Relaxed structures: NbMoS4

The amount of Bi in NbMoS4 was varied, by putting it in place of one S atom (next to 3 Mo) in cells of 24 and 6 atoms. In each cell the atoms and the lattice relaxed.

NbMoS4 (P-6m2), relaxed in optB88-vdW (VASP):
{"group": "P-6m2", "cell": {"a": 3.274, "c": 12.332}, "sites": [["Mo", "1d", "1/3", "2/3", 0.5], ["Nb", "1e", "2/3", "1/3", 0], ["S", "2h", "1/3", "2/3", 0.1301], ["S", "2i", "2/3", "1/3", 0.3751]]}

Bi substituting for S (next to 3 Mo) in NbMoS4 (P-6m2), 6.25% Bi, relaxed in PBE+D3(BJ) (GPAW):
{"group": "P3m1", "cell": {"a": 6.473, "c": 12.086}, "sites": [["Bi", "1a", 0, 0, 0.3218], ["Mo", "1b", "1/3", "2/3", 0.5082], ["Mo", "3d", 0.3361, 0.168, 0.5082], ["Nb", "1a", 0, 0, 0.9937], ["Nb", "3d", 0.0061, 0.503, 0.9983], ["S", "1a", 0, 0, 0.6296], ["S", "1b", "1/3", "2/3", 0.1322], ["S", "1b", "1/3", "2/3", 0.865], ["S", "3d", 0.0018, 0.5009, 0.3814], ["S", "3d", 0.3329, 0.1665, 0.127], ["S", "3d", 0.3359, 0.1679, 0.8667], ["S", "3d", 0.5006, 0.0012, 0.6348]]}

Bi substituting for S (next to 3 Mo) in NbMoS4 (P-6m2), 6.25% Bi, relaxed in optB88-vdW (VASP):
{"group": "P3m1", "cell": {"a": 6.582, "c": 12.478}, "sites": [["Bi", "1a", 0, 0, 0.3282], ["Mo", "1b", "1/3", "2/3", 0.508], ["Mo", "3d", 0.3369, 0.1685, 0.508], ["Nb", "1a", 0, 0, 0.9947], ["Nb", "3d", 0.0063, 0.5032, 0.9979], ["S", "1a", 0, 0, 0.6247], ["S", "1b", "1/3", "2/3", 0.1286], ["S", "1b", "1/3", "2/3", 0.8677], ["S", "3d", 0.0016, 0.5008, 0.3855], ["S", "3d", 0.3331, 0.1666, 0.124], ["S", "3d", 0.3355, 0.1677, 0.8698], ["S", "3d", 0.5001, 0.0003, 0.6309]]}

Bi substituting for S (next to 3 Mo) in NbMoS4 (P-6m2), 6.25% Bi, relaxed in rev-vdW-DF2 (CP2K):
{"group": "P3m1", "cell": {"a": 6.533, "c": 12.414}, "sites": [["Bi", "1a", 0, 0, 0.3271], ["Mo", "1b", "1/3", "2/3", 0.5103], ["Mo", "3d", 0.3363, 0.1681, 0.5103], ["Nb", "1a", 0, 0, 0.9928], ["Nb", "3d", 0.0068, 0.5034, 0.9957], ["S", "1a", 0, 0, 0.6286], ["S", "1b", "1/3", "2/3", 0.1268], ["S", "1b", "1/3", "2/3", 0.8656], ["S", "3d", 0.0018, 0.5009, 0.3869], ["S", "3d", 0.3341, 0.167, 0.1215], ["S", "3d", 0.3353, 0.1677, 0.8678], ["S", "3d", 0.5005, 0.0009, 0.6341]]}

Bi substituting for S (next to 3 Mo) in NbMoS4 (P-6m2), 25% Bi, relaxed in PBE+D3(BJ) (GPAW):
6
Lattice="3.2634 0 0 -1.6317 2.8262 0 0 0 12.5782" pbc="T T T"
S 0 1.884 1.495
Bi 1.632 0.942 4.338
Mo 0 1.884 6.667
S 1.632 0.942 8.112
S 0 1.884 10.919
Nb 1.632 0.942 12.492

Bi substituting for S (next to 3 Mo) in NbMoS4 (P-6m2), 25% Bi, relaxed in optB88-vdW (VASP):
6
Lattice="3.3258 0 0 -1.6629 2.8802 0 0 0 12.9534" pbc="T T T"
S 0 1.92 1.496
Bi 1.663 0.96 4.541
Mo 0 1.92 6.867
S 1.663 0.96 8.298
S 0 1.92 11.278
Nb 1.663 0.96 12.859

Bi substituting for S (next to 3 Mo) in NbMoS4 (P-6m2), 25% Bi, relaxed in rev-vdW-DF2 (CP2K):
6
Lattice="3.3116 0 0 -1.6558 2.8679 0 0 0 12.8757" pbc="T T T"
S 0 1.912 1.456
Bi 1.656 0.956 4.507
Mo 0 1.912 6.862
S 1.656 0.956 8.292
S 0 1.912 11.19
Nb 1.656 0.956 12.758
